Trigonal SrLa2NbO6 from first principles

SrLa2NbO6 was built from SrLa2RuO6 (R-3; itself made from CaLa2FeO6 by substitution) by replacing Ru by Nb.

Method
Structure relaxed by r2SCAN in the program VASP. Relaxed separately: the machine-learned potential SevenNet-l3i5.

Computing times, on virtual CPUs of a shared Intel Xeon server
Method | k-points | One run
r2SCAN (VASP) | 6×6×6 | not given
r2SCAN (GPAW) | 6×6×6 | 13 min on 4 CPUs
LAK (VASP) | 6×6×6 | not given
SevenNet-l3i5 | n/a | under 1 s on 1 CPU
PBEsol+DMFT (w2dynamics) | 6×6×6 | not given
One run is the wall time to compute the 10-atom cell from scratch, at fixed geometry with those k-points, plus any analysis of its bands, orbitals and charges, which differs between methods. DMFT's k-points and times are for primitive cells, which can have fewer atoms, and one run covers its bands and all the iterations of its loop.

The density of states is a broadened average over interpolated bands, and can be 20% or more from the value at the Fermi level itself.

Structure
The crystal is trigonal (R-3). Its primitive cell in JSON:
{"lattice_angstrom": [[3.0812, 1.779, 4.6733], [-3.0812, 1.779, 4.6733], [0.0, -3.5579, 4.6733]], "species": ["O", "O", "O", "O", "O", "O", "Sr", "Nb", "La", "La"], "fractional": [[0.8004, 0.3447, 0.106], [0.106, 0.8004, 0.3447], [0.3447, 0.106, 0.8004], [0.1996, 0.6553, 0.894], [0.6553, 0.894, 0.1996], [0.894, 0.1996, 0.6553], [0.5, 0.5, 0.5], [0.0, 0.0, 0.0], [0.7744, 0.7744, 0.7744], [0.2256, 0.2256, 0.2256]]}

Properties
Method | Formation energy (eV/atom) | Volume per atom (Å³) | Bulk modulus (GPa) | Density of states at E_F (states/eV per atom)
r2SCAN | −3.309 | 15.37 | n/a | 0.49
SevenNet-l3i5 | −2.973 | 15.98 | 78 | n/a

It has no band gap in r2SCAN, and the states at the Fermi level are mainly Nb d. The hybrid HSE06 in the program VASP has no result, as it failed a test of convergence. Dynamical mean-field theory (PBEsol+DMFT in w2dynamics; U = 3.1 eV and J = 0.48 eV on Nb d; a static U of 8 eV on O p; no 4f states) describes the paramagnet at 600 K. Such results depend on U and J, and a gap is typically 0.6 eV off. The paramagnet is an insulator, whose states are 63% Nb d just below the gap and 71% just above. It has a gap of about 0.5 eV and unscreened d moments of up to 0.7 μB.

Stability
At 0 K, SevenNet-l3i5 finds a vibration that is very soft or unstable.